SnGeSb2 (P3m1)

SnGeSb2 was derived from PbSiSb2 (P3m1; itself made from GaN by substitution) by replacing Si by Ge, then replacing Pb by Sn.

How was it computed?
PBE: plane-wave DFT (our DFT code), gave the structure
r2SCAN: meta-GGA DFT (our DFT code), relaxed for itself
PBEsol: plane-wave DFT (VASP), relaxed for itself

Computing times, on virtual CPUs of a shared Intel Xeon (Granite Rapids) server
Method | k-points | One run
PBE (our DFT code) | 9×9×6 | 66 s on 1 CPU
PBEsol (VASP) | 9×9×6 | not given
r2SCAN (our DFT code) | 9×9×6 | 74 s on 1 CPU
One run is the wall time to compute the 4-atom cell from scratch, at fixed geometry with those k-points, plus any analysis of its bands, orbitals and charges, which differs between methods.

The density of states is a broadened average over interpolated bands, and can be 20% or more from the value at the Fermi level itself. The Fermi velocity is from interpolated bands, which at times puts it 10 to 20% too low.

Where are the atoms?
data_SnGeSb2
_symmetry_space_group_name_H-M 'P3m1'
_symmetry_Int_Tables_number 156
_cell_length_a 4.944
_cell_length_b 4.944
_cell_length_c 6.338
_cell_angle_alpha 90
_cell_angle_beta 90
_cell_angle_gamma 120
loop_
_atom_site_label
_atom_site_fract_x
_atom_site_fract_y
_atom_site_fract_z
Ge1 0.3333 0.6667 0.4342
Sb1 0.3333 0.6667 0.8715
Sb2 0 0 0.4505
Sn1 0 0 0.9938

What does the calculation predict?
Property | PBE | r2SCAN | PBEsol
Formation energy (eV/atom) | 0.133 | 0.182 | 0.145
Volume per atom (Å³) | 33.54 | 32.68 | 31.77
Bulk modulus (GPa) | 36 | n/a | n/a
Density of states at E_F (states/eV per atom) | 0.33 | 0.33 | 0.28
Shear modulus (GPa) | 8 | n/a | n/a
Highest phonon at Γ (cm⁻¹) | 173 | 179 | n/a
Mean Fermi velocity (10⁵ m/s) | 6.7 | 6.7 | 7.3

It has no band gap in PBE. The machine-learned potential SevenNet-0 has no result, as it relaxes the parent to another structure.

What is known of its stability?
At 0 K, PBE finds no imaginary vibration at the zone centre. In PBE it is unstable against its elements.